Relaxed structures: MnFe2Si

In MnFe2Si, one Si atom in 8 was replaced by In, Pb or Bi. All runs used one cell of 32 atoms, in which the atoms and the lattice relaxed.

MnFe2Si (Fm-3m), spin-polarized, relaxed in r2SCAN+rVV10:
{"group": "Fm-3m", "cell": {"a": 5.535}, "sites": [["Fe", "8c", 0.25, 0.25, 0.25], ["Mn", "4a", 0, 0, 0], ["Si", "4b", 0, 0, 0.5]]}

In substituting for Si in MnFe2Si (Fm-3m), 1 in 8, spin-polarized, relaxed in r2SCAN (doubtful: the run may have ended in a false, metastable or unconverged electronic or spin state):
{"group": "Fm-3m", "cell": {"a": 11.374}, "sites": [["Fe", "32f", 0.1263, 0.1263, 0.1263], ["Fe", "32f", 0.1322, 0.1322, 0.3678], ["In", "4b", 0, 0, 0.5], ["Mn", "8c", 0.25, 0.25, 0.25], ["Mn", "24e", 0, 0, 0.2501], ["Si", "4a", 0, 0, 0], ["Si", "24d", 0, 0.25, 0.25]]}

In substituting for Si in MnFe2Si (Fm-3m), 1 in 8, spin-polarized, relaxed in PBEsol:
{"group": "Fm-3m", "cell": {"a": 11.128}, "sites": [["Fe", "32f", 0.1238, 0.1238, 0.1238], ["Fe", "32f", 0.132, 0.132, 0.368], ["In", "4b", 0, 0, 0.5], ["Mn", "8c", 0.25, 0.25, 0.25], ["Mn", "24e", 0, 0, 0.2503], ["Si", "4a", 0, 0, 0], ["Si", "24d", 0, 0.25, 0.25]]}

In substituting for Si in MnFe2Si (Fm-3m), 1 in 8, spin-polarized, relaxed in r2SCAN+rVV10 (doubtful: the run may have ended in a false, metastable or unconverged electronic or spin state):
{"group": "Fm-3m", "cell": {"a": 11.33}, "sites": [["Fe", "32f", 0.126, 0.126, 0.126], ["Fe", "32f", 0.132, 0.132, 0.368], ["In", "4b", 0, 0, 0.5], ["Mn", "8c", 0.25, 0.25, 0.25], ["Mn", "24e", 0, 0, 0.2503], ["Si", "4a", 0, 0, 0], ["Si", "24d", 0, 0.25, 0.25]]}

Pb substituting for Si in MnFe2Si (Fm-3m), 1 in 8, spin-polarized, relaxed in r2SCAN (doubtful: the run may have ended in a false, metastable or unconverged electronic or spin state):
{"group": "Fm-3m", "cell": {"a": 11.397}, "sites": [["Fe", "32f", 0.1258, 0.1258, 0.1258], ["Fe", "32f", 0.1331, 0.1331, 0.3669], ["Mn", "8c", 0.25, 0.25, 0.25], ["Mn", "24e", 0, 0, 0.2495], ["Pb", "4b", 0, 0, 0.5], ["Si", "4a", 0, 0, 0], ["Si", "24d", 0, 0.25, 0.25]]}

Pb substituting for Si in MnFe2Si (Fm-3m), 1 in 8, spin-polarized, relaxed in PBEsol:
{"group": "Fm-3m", "cell": {"a": 11.16}, "sites": [["Fe", "32f", 0.1237, 0.1237, 0.1237], ["Fe", "32f", 0.1326, 0.1326, 0.3674], ["Mn", "8c", 0.25, 0.25, 0.25], ["Mn", "24e", 0, 0, 0.2484], ["Pb", "4b", 0, 0, 0.5], ["Si", "4a", 0, 0, 0], ["Si", "24d", 0, 0.25, 0.25]]}

Pb substituting for Si in MnFe2Si (Fm-3m), 1 in 8, spin-polarized, relaxed in r2SCAN+rVV10 (doubtful: the run may have ended in a false, metastable or unconverged electronic or spin state):
{"group": "Fm-3m", "cell": {"a": 11.354}, "sites": [["Fe", "32f", 0.1256, 0.1256, 0.1256], ["Fe", "32f", 0.1329, 0.1329, 0.3671], ["Mn", "8c", 0.25, 0.25, 0.25], ["Mn", "24e", 0, 0, 0.2495], ["Pb", "4b", 0, 0, 0.5], ["Si", "4a", 0, 0, 0], ["Si", "24d", 0, 0.25, 0.25]]}

Bi substituting for Si in MnFe2Si (Fm-3m), 1 in 8, spin-polarized, relaxed in r2SCAN (doubtful):
{"group": "Fm-3m", "cell": {"a": 11.29}, "sites": [["Bi", "4b", 0, 0, 0.5], ["Fe", "32f", 0.1223, 0.1223, 0.1223], ["Fe", "32f", 0.1324, 0.1324, 0.3676], ["Mn", "8c", 0.25, 0.25, 0.25], ["Mn", "24e", 0, 0, 0.25], ["Si", "4a", 0, 0, 0], ["Si", "24d", 0, 0.25, 0.25]]}

Bi substituting for Si in MnFe2Si (Fm-3m), 1 in 8, spin-polarized, relaxed in PBEsol:
{"group": "Fm-3m", "cell": {"a": 11.168}, "sites": [["Bi", "4b", 0, 0, 0.5], ["Fe", "32f", 0.1238, 0.1238, 0.1238], ["Fe", "32f", 0.132, 0.132, 0.368], ["Mn", "8c", 0.25, 0.25, 0.25], ["Mn", "24e", 0, 0, 0.2471], ["Si", "4a", 0, 0, 0], ["Si", "24d", 0, 0.25, 0.25]]}

Bi substituting for Si in MnFe2Si (Fm-3m), 1 in 8, spin-polarized, relaxed in r2SCAN+rVV10 (doubtful):
{"group": "Fm-3m", "cell": {"a": 11.35}, "sites": [["Bi", "4b", 0, 0, 0.5], ["Fe", "32f", 0.1252, 0.1252, 0.1252], ["Fe", "32f", 0.1328, 0.1328, 0.3672], ["Mn", "8c", 0.25, 0.25, 0.25], ["Mn", "24e", 0, 0, 0.2491], ["Si", "4a", 0, 0, 0], ["Si", "24d", 0, 0.25, 0.25]]}
